Relaxed structures: CdZnSeTe

One point defect at a time was put into strained CdZnSeTe: Zn vacancy; Zn-on-Cd antisite. The perfect cell has 32 atoms. Its lattice was held, and the atoms relaxed.

CdZnSeTe (Cm), under +2.25% of biaxial strain in the (11-20) plane (on the ordered crystal's own axes), relaxed in PBE (Quantum ESPRESSO):
{"group": "Cm", "cell": {"a": 7.724, "b": 4.303, "c": 7.311, "beta": 90.0}, "sites": [["Cd", "2a", 0.0004, 0, 0.4903], ["Se", "2a", 0.1716, 0.5, 0.359], ["Te", "2a", 0.4954, 0.5, 0.887], ["Zn", "2a", 0.1659, 0.5, 0.0154]]}

A neutral Zn vacancy in CdZnSeTe (Cm), under +2.25% of biaxial strain in the (11-20) plane (on the ordered crystal's own axes), 32-atom cell, relaxed in PBE (Quantum ESPRESSO):
31
Lattice="-7.311 7.7237 0 -7.311 -7.7237 0 7.311 0 8.605" pbc="T T T"
Zn -7.43 2.527 0.002
Se -2.623 2.56 0.031
Zn -7.428 -5.128 0.054
Cd -10.891 -0.058 0.101
Te -6.48 0.007 0.1
Cd -3.617 -3.91 2.151
Te -6.478 -3.764 2.151
Se -9.804 -1.306 2.151
Se -2.654 -1.334 2.151
Zn -0.172 -1.294 2.151
Te -6.497 3.898 2.151
Cd -3.579 4.009 2.151
Cd -10.891 -0.058 4.202
Te -6.48 0.007 4.203
Zn -0.117 2.596 4.249
Se -2.622 -5.21 4.309
Cd -3.605 0.026 4.311
Te 0.813 0.037 4.322
Zn -7.43 2.527 4.301
Se -2.623 2.56 4.271
Zn -7.446 -1.279 6.378
Cd -3.544 3.856 6.449
Te 0.84 3.887 6.444
Se -2.633 6.415 6.441
Cd -3.544 -3.867 6.459
Te 0.84 -3.837 6.463
Se -2.633 -1.308 6.467
Zn -0.135 -1.279 6.529
Te -6.498 0.037 8.586
Cd 3.706 0.026 8.597
Se -2.622 2.514 8.598

A neutral Zn-on-Cd antisite in CdZnSeTe (Cm), under +2.25% of biaxial strain in the (11-20) plane (on the ordered crystal's own axes), 32-atom cell, relaxed in PBE (Quantum ESPRESSO):
32
Lattice="-7.311 7.7237 0 -7.311 -7.7237 0 7.311 0 8.605" pbc="T T T"
Zn -7.467 -5.176 0
Te -13.779 0.033 0
Cd -10.873 -0.015 0
Te -6.337 0.03 0
Zn -3.542 -0.009 0
Se -2.683 2.398 0
Se -9.902 2.524 0
Zn -7.377 2.552 0
Se -2.687 -1.245 2.04
Te -6.498 -3.838 2.137
Cd -3.588 -3.834 2.115
Zn -7.387 -1.274 2.13
Zn -0.156 -1.265 2.129
Cd -3.584 3.83 2.138
Se -9.914 -1.341 2.157
Te -6.494 3.913 2.15
Se -2.635 -5.168 4.279
Cd -10.898 0 4.312
Te -6.5 0.032 4.313
Cd -3.587 0 4.293
Te 0.811 0.032 4.292
Zn -7.428 2.586 4.297
Se -2.635 2.556 4.326
Zn -0.117 2.586 4.308
Se -2.603 -1.341 6.448
Cd -3.584 -3.893 6.467
Te 0.813 -3.838 6.468
Zn -7.467 -1.265 6.477
Zn -0.076 -1.274 6.475
Cd -3.588 3.889 6.49
Te 0.817 3.913 6.455
Se -2.687 6.479 6.565
